Relaxed structures: Pt5AgCu3Al3

Biaxial strain was applied to Pt5AgCu3Al3 in the (100) plane. Positive strain is tensile. Indices refer to the conventional cell of the ordered crystal (P2/m). On the tetragonal axes of the simpler crystal in which Ag and Pt aren't told apart, (100) is of the type {210}. The atoms and the rest of the lattice relaxed, so that the only stress is the imposed one.

Pt5AgCu3Al3 (P2/m), -1% biaxial strain in the (100) plane, relaxed in PBEsol (VASP):
{"group": "P2/m", "cell": {"a": 5.611, "b": 3.527, "c": 8.658, "beta": 106.95}, "sites": [["Ag", "1f", 0, 0.5, 0.5], ["Al", "1a", 0, 0, 0], ["Al", "2m", 0.3558, 0, 0.6771], ["Cu", "1d", 0.5, 0, 0], ["Cu", "2m", 0.1644, 0, 0.3333], ["Pt", "1h", 0.5, 0.5, 0.5], ["Pt", "2n", 0.1697, 0.5, 0.8318], ["Pt", "2n", 0.3281, 0.5, 0.1655]]}

Pt5AgCu3Al3 (P2/m), -2% biaxial strain in the (100) plane, relaxed in PBEsol (VASP):
{"group": "P2/m", "cell": {"a": 5.656, "b": 3.491, "c": 8.57, "beta": 106.53}, "sites": [["Ag", "1f", 0, 0.5, 0.5], ["Al", "1a", 0, 0, 0], ["Al", "2m", 0.3556, 0, 0.6767], ["Cu", "1d", 0.5, 0, 0], ["Cu", "2m", 0.1648, 0, 0.3338], ["Pt", "1h", 0.5, 0.5, 0.5], ["Pt", "2n", 0.1696, 0.5, 0.8315], ["Pt", "2n", 0.3279, 0.5, 0.1653]]}

Pt5AgCu3Al3 (P2/m), -3% biaxial strain in the (100) plane, relaxed in PBEsol (VASP):
{"group": "P2/m", "cell": {"a": 5.71, "b": 3.456, "c": 8.483, "beta": 106.18}, "sites": [["Ag", "1f", 0, 0.5, 0.5], ["Al", "1a", 0, 0, 0], ["Al", "2m", 0.3553, 0, 0.6763], ["Cu", "1d", 0.5, 0, 0], ["Cu", "2m", 0.1652, 0, 0.3343], ["Pt", "1h", 0.5, 0.5, 0.5], ["Pt", "2n", 0.1694, 0.5, 0.8313], ["Pt", "2n", 0.3276, 0.5, 0.1652]]}

Pt5AgCu3Al3 (P2/m), -3% biaxial strain in the (100) plane, other dimensions held, relaxed in PBEsol (VASP):
{"group": "P2/m", "cell": {"a": 5.559, "b": 3.456, "c": 8.483, "beta": 106.95}, "sites": [["Ag", "1f", 0, 0.5, 0.5], ["Al", "1a", 0, 0, 0], ["Al", "2m", 0.3526, 0, 0.6753], ["Cu", "1d", 0.5, 0, 0], ["Cu", "2m", 0.1645, 0, 0.3344], ["Pt", "1h", 0.5, 0.5, 0.5], ["Pt", "2n", 0.1693, 0.5, 0.8314], ["Pt", "2n", 0.3281, 0.5, 0.1655]]}
